Relaxed structures: Cs2CdPb

In Cs2CdPb, a fraction x of the Cs atoms was replaced by Rb. Every composition used one cell of 8 atoms with 4 of these sites, and the atoms and the lattice relaxed.

Cs2CdPb (Cmcm), relaxed in r2SCAN (VASP):
{"group": "Cmcm", "cell": {"a": 12.166, "b": 8.862, "c": 7.116}, "sites": [["Cd", "4a", 0, 0, 0], ["Cs", "8g", 0.1682, 0.3489, 0.25], ["Pb", "4c", 0, 0.2508, 0.75]]}

Cs3RbCd2Pb2 (Pm), relaxed in PBEsol (VASP):
{"group": "Pm", "cell": {"a": 7.238, "b": 6.886, "c": 7.464, "beta": 107.05}, "sites": [["Cd", "2c", 0.9969, 0.2509, 0.004], ["Cs", "1a", 0.5265, 0, 0.1754], ["Cs", "1b", 0.4698, 0.5, 0.8207], ["Cs", "1b", 0.8175, 0.5, 0.4884], ["Pb", "1a", 0.7542, 0, 0.7339], ["Pb", "1b", 0.2558, 0.5, 0.2621], ["Rb", "1a", 0.1824, 0, 0.5115]]}

CsRbCdPb (Ama2), relaxed in PBEsol (VASP):
{"group": "Ama2", "cell": {"a": 6.826, "b": 8.748, "c": 11.655}, "sites": [["Cd", "4a", 0, 0, 0.9941], ["Cs", "4b", 0.25, 0.1504, 0.6706], ["Pb", "4b", 0.25, 0.2592, 0.006], ["Rb", "4b", 0.25, 0.1477, 0.3293]]}

CsRbCdPb (Ama2), relaxed in r2SCAN (VASP):
{"group": "Ama2", "cell": {"a": 6.959, "b": 8.862, "c": 11.834}, "sites": [["Cd", "4a", 0, 0, 0.9943], ["Cs", "4b", 0.25, 0.15, 0.6694], ["Pb", "4b", 0.25, 0.2546, 0.0055], ["Rb", "4b", 0.25, 0.1472, 0.3308]]}

CsRb3Cd2Pb2 (Pm), relaxed in PBEsol (VASP):
{"group": "Pm", "cell": {"a": 7.143, "b": 6.745, "c": 7.326, "beta": 105.81}, "sites": [["Cd", "2c", 0.004, 0.2503, 0.9982], ["Cs", "1b", 0.4714, 0.5, 0.8212], ["Pb", "1a", 0.7418, 0, 0.7362], ["Pb", "1b", 0.2538, 0.5, 0.2714], ["Rb", "1a", 0.1792, 0, 0.5157], ["Rb", "1a", 0.5292, 0, 0.1777], ["Rb", "1b", 0.8164, 0.5, 0.4814]]}

CsRb3Cd2Pb2 (Pm), relaxed in r2SCAN (VASP):
{"group": "Pm", "cell": {"a": 7.212, "b": 6.85, "c": 7.459, "beta": 105.88}, "sites": [["Cd", "2c", 0.0038, 0.2501, 0.9987], ["Cs", "1b", 0.4695, 0.5, 0.82], ["Pb", "1a", 0.7483, 0, 0.7384], ["Pb", "1b", 0.2482, 0.5, 0.2683], ["Rb", "1a", 0.1832, 0, 0.5136], ["Rb", "1a", 0.5306, 0, 0.1786], ["Rb", "1b", 0.8127, 0.5, 0.4837]]}
